Relaxed structures: Ba2SrSeO6

In Ba2SrSeO6, one O atom in 24 was replaced by H, As or Br. All runs used one cell of 40 atoms, in which the atoms and the lattice relaxed.

H substituting for O in Ba2SrSeO6 (Fm-3m), 1 in 24, relaxed in r2SCAN:
{"group": "P4mm", "cell": {"a": 8.422, "c": 8.381}, "sites": [["Ba", "4d", 0.2475, 0.2475, 0.7479], ["Ba", "4d", 0.2489, 0.2489, 0.2514], ["H", "1b", 0.5, 0.5, 0.7288], ["O", "1a", 0, 0, 0.2829], ["O", "1a", 0, 0, 0.7162], ["O", "1b", 0.5, 0.5, 0.2828], ["O", "2c", 0, 0.5, 0.2143], ["O", "2c", 0, 0.5, 0.7836], ["O", "4e", 0, 0.215, 0.4994], ["O", "4e", 0, 0.2839, 0.9991], ["O", "4f", 0.2167, 0.5, 0.9981], ["O", "4f", 0.2756, 0.5, 0.5033], ["Se", "1a", 0, 0, 0.4991], ["Se", "1b", 0.5, 0.5, 0.4951], ["Se", "2c", 0, 0.5, 0.9986], ["Sr", "1a", 0, 0, 0.0001], ["Sr", "1b", 0.5, 0.5, 0.0066], ["Sr", "2c", 0, 0.5, 0.4992]]}

H substituting for O in Ba2SrSeO6 (Fm-3m), 1 in 24, relaxed in PBEsol:
{"group": "P4mm", "cell": {"a": 8.375, "c": 8.322}, "sites": [["Ba", "4d", 0.2469, 0.2469, 0.7476], ["Ba", "4d", 0.2496, 0.2496, 0.2514], ["H", "1b", 0.5, 0.5, 0.725], ["O", "1a", 0, 0, 0.2813], ["O", "1a", 0, 0, 0.7178], ["O", "1b", 0.5, 0.5, 0.2805], ["O", "2c", 0, 0.5, 0.2159], ["O", "2c", 0, 0.5, 0.7818], ["O", "4e", 0, 0.2166, 0.4993], ["O", "4e", 0, 0.2824, 0.9991], ["O", "4f", 0.2184, 0.5, 0.9977], ["O", "4f", 0.2743, 0.5, 0.5057], ["Se", "1a", 0, 0, 0.4988], ["Se", "1b", 0.5, 0.5, 0.4974], ["Se", "2c", 0, 0.5, 0.9984], ["Sr", "1a", 0, 0, 0.0004], ["Sr", "1b", 0.5, 0.5, 0.0049], ["Sr", "2c", 0, 0.5, 0.4993]]}

As substituting for O in Ba2SrSeO6 (Fm-3m), 1 in 24, spin-polarized, relaxed in r2SCAN:
{"group": "P4mm", "cell": {"a": 8.413, "c": 8.772}, "sites": [["As", "1b", 0.5, 0.5, 0.7096], ["Ba", "4d", 0.2332, 0.2332, 0.7692], ["Ba", "4d", 0.2495, 0.2495, 0.2527], ["O", "1a", 0, 0, 0.3001], ["O", "1a", 0, 0, 0.7292], ["O", "1b", 0.5, 0.5, 0.2581], ["O", "2c", 0, 0.5, 0.2125], ["O", "2c", 0, 0.5, 0.7915], ["O", "4e", 0, 0.2144, 0.5141], ["O", "4e", 0, 0.2817, 0.0021], ["O", "4f", 0.2139, 0.5, 0.0033], ["O", "4f", 0.28, 0.5, 0.4532], ["Se", "1a", 0, 0, 0.51], ["Se", "1b", 0.5, 0.5, 0.454], ["Se", "2c", 0, 0.5, 0.0045], ["Sr", "1a", 0, 0, 0.0228], ["Sr", "1b", 0.5, 0.5, 0.0115], ["Sr", "2c", 0, 0.5, 0.5044]]}

As substituting for O in Ba2SrSeO6 (Fm-3m), 1 in 24, spin-polarized, relaxed in PBEsol:
{"group": "P4mm", "cell": {"a": 8.362, "c": 8.725}, "sites": [["As", "1b", 0.5, 0.5, 0.7094], ["Ba", "4d", 0.2329, 0.2329, 0.7706], ["Ba", "4d", 0.25, 0.25, 0.2532], ["O", "1a", 0, 0, 0.2999], ["O", "1a", 0, 0, 0.7324], ["O", "1b", 0.5, 0.5, 0.2551], ["O", "2c", 0, 0.5, 0.2137], ["O", "2c", 0, 0.5, 0.7898], ["O", "4e", 0, 0.2161, 0.5159], ["O", "4e", 0, 0.2801, 0.0016], ["O", "4f", 0.2158, 0.5, 0.0026], ["O", "4f", 0.2781, 0.5, 0.4509], ["Se", "1a", 0, 0, 0.5115], ["Se", "1b", 0.5, 0.5, 0.4527], ["Se", "2c", 0, 0.5, 0.0042], ["Sr", "1a", 0, 0, 0.0243], ["Sr", "1b", 0.5, 0.5, 0.0097], ["Sr", "2c", 0, 0.5, 0.5054]]}

Br substituting for O in Ba2SrSeO6 (Fm-3m), 1 in 24, spin-polarized, relaxed in r2SCAN:
40
Lattice="-0.1454 -8.4412 0.0003 0.0001 -0.0003 8.5212 -8.6819 -0.1542 -0.0001" pbc="T T T"
O -4.564 -8.482 1.822
O -0.164 -4.356 1.815
Ba -6.914 -6.713 1.884
Ba -2.277 -6.399 1.988
Ba -2.214 -2.057 1.979
Ba -6.507 -2.188 2.22
O -4.042 -4.036 2.349
O -8.682 -0.234 2.396
O -6.989 -8.472 4.257
Sr -4.443 -8.314 4.257
O -0.324 -6.732 4.257
O -3.327 -5.791 4.257
Br -6.39 -4.931 4.257
Sr -0.424 -4.347 4.257
Se -3.944 -3.984 4.257
O -2.41 -3.259 4.257
O -4.776 -2.25 4.257
O -8.457 -2.03 4.257
O -1.827 -0.245 4.257
Se -0.018 -0.076 4.257
O -8.682 -0.234 6.117
O -4.042 -4.036 6.165
Ba -6.506 -2.188 6.295
Ba -2.276 -6.399 6.527
Ba -2.215 -2.056 6.535
Ba -6.914 -6.713 6.63
O -4.564 -8.483 6.693
O -0.165 -4.356 6.7
Se -4.554 -8.513 8.518
O -2.702 -8.411 8.518
O -4.672 -6.709 8.517
O -0.151 -6.192 8.518
O -6.996 -4.479 8.517
O -1.973 -4.352 8.518
Sr -4.491 -4.291 8.518
Se -0.151 -4.305 8.518
O -0.163 -2.507 8.518
O -4.316 -1.859 8.518
O -6.28 -0.22 8.517
Sr -0.084 -0.173 8.517

Br substituting for O in Ba2SrSeO6 (Fm-3m), 1 in 24, spin-polarized, relaxed in PBEsol:
40
Lattice="-0.1537 -8.3891 -0.0001 0.0001 0.0001 8.4751 -8.617 -0.1628 -0.0001" pbc="T T T"
O -4.544 -8.436 1.826
O -0.18 -4.343 1.82
Ba -6.876 -6.681 1.874
Ba -2.263 -6.357 1.976
Ba -2.208 -2.052 1.957
Ba -6.451 -2.169 2.217
O -4.015 -4.007 2.323
O -8.607 -0.241 2.371
O -6.921 -8.414 4.234
Sr -4.41 -8.264 4.234
O -0.325 -6.671 4.234
O -3.291 -5.766 4.234
Br -6.328 -4.918 4.234
Sr -0.416 -4.31 4.234
Se -3.92 -3.959 4.234
O -2.382 -3.204 4.234
O -4.776 -2.231 4.234
O -8.361 -2.039 4.234
O -1.819 -0.25 4.234
Se -0.008 -0.074 4.234
O -4.015 -4.007 6.145
O -8.607 -0.241 6.097
Ba -6.451 -2.169 6.251
Ba -2.263 -6.357 6.492
Ba -2.208 -2.052 6.511
O -4.544 -8.436 6.641
Ba -6.875 -6.68 6.594
O -0.179 -4.343 6.648
Se -4.533 -8.464 8.471
O -2.679 -8.351 8.471
O -4.665 -6.66 8.471
O -0.158 -6.175 8.472
O -6.944 -4.467 8.472
Sr -4.476 -4.272 8.471
O -1.99 -4.345 8.471
Se -0.163 -4.289 8.471
O -0.189 -2.489 8.471
O -4.274 -1.867 8.472
O -6.251 -0.236 8.471
Sr -0.085 -0.179 8.471
